Trigonal Pt3TeS2Se3 from first principles

The starting structure is that of PtSe2 (P-3m1), with 1/3 of the Se replaced by S and 1/6 of the Se replaced by Te in one ordered arrangement.

Our DFT code relaxed the cell in r2SCAN+D3(BJ), with our DFT code's soft PAW datasets, plane waves to 500 eV, Gaussian smearing of 0.1 eV. A copy was also relaxed with the hybrid HSE06+D3(BJ) (our DFT code) and rVV10 (our DFT code).

Computing times, on virtual CPUs of a shared Intel Xeon server
Method | k-points | One run
r2SCAN+D3(BJ) (our DFT code) | 9×9×2 | 1.8 min on 1 CPU
rVV10 (our DFT code) | 9×9×2 | 52 s on 1 CPU
MGGAC (VASP) | 9×9×2 | not given
r2SCAN+rVV10 (VASP) | 9×9×2 | not given
HSE06+D3(BJ) (our DFT code) | 9×9×2 | 1.9 min on 4 CPUs
One run is the wall time to compute the 9-atom cell from scratch, at fixed geometry with those k-points, plus any analysis of its bands, orbitals and charges, which differs between methods.

The formation energy's elemental references include the S8 molecule. HSE06+D3(BJ) (our DFT code): In tests on layered crystals, this functional made a layer's own lattice about 1% too small, and put the layers about 3% too close. HSE06+D3(BJ) tends to make a metal's bands too wide and its moments too large, so a GGA is often nearer to measurement. The density of states is a broadened average over interpolated bands, and can be 20% or more from the value at the Fermi level itself.

data_Pt3TeS2Se3
_symmetry_space_group_name_H-M 'P3m1'
_symmetry_Int_Tables_number 156
_cell_length_a 3.714
_cell_length_b 3.714
_cell_length_c 15.747
_cell_angle_alpha 90
_cell_angle_beta 90
_cell_angle_gamma 120
loop_
_atom_site_label
_atom_site_fract_x
_atom_site_fract_y
_atom_site_fract_z
S1 0 0 0.2614
S2 0.6667 0.3333 0.4067
Se1 0.6667 0.3333 0.1065
Se2 0 0 0.5653
Se3 0.6667 0.3333 0.731
Te1 0 0 0.9259
Pt1 0.3333 0.6667 0.021
Pt2 0.3333 0.6667 0.3342
Pt3 0.3333 0.6667 0.6479

Formation energy (eV/atom): r2SCAN+D3(BJ) gives −0.426, HSE06+D3(BJ) gives −0.455, rVV10 gives −0.353
Volume per atom (Å³): r2SCAN+D3(BJ) gives 20.90, HSE06+D3(BJ) gives 18.84, rVV10 gives 21.59
Bulk modulus (GPa): rVV10 gives 51
Density of states at E_F (states/eV per atom): r2SCAN+D3(BJ) gives 0.14, HSE06+D3(BJ) gives 0.20, rVV10 gives 0.30

It has no band gap in r2SCAN+D3(BJ), and the states at the Fermi level are mainly Pt d, Se p and S p. It has none in HSE06+D3(BJ) either.

At 0 K, r2SCAN+D3(BJ) finds no imaginary vibration at the zone centre.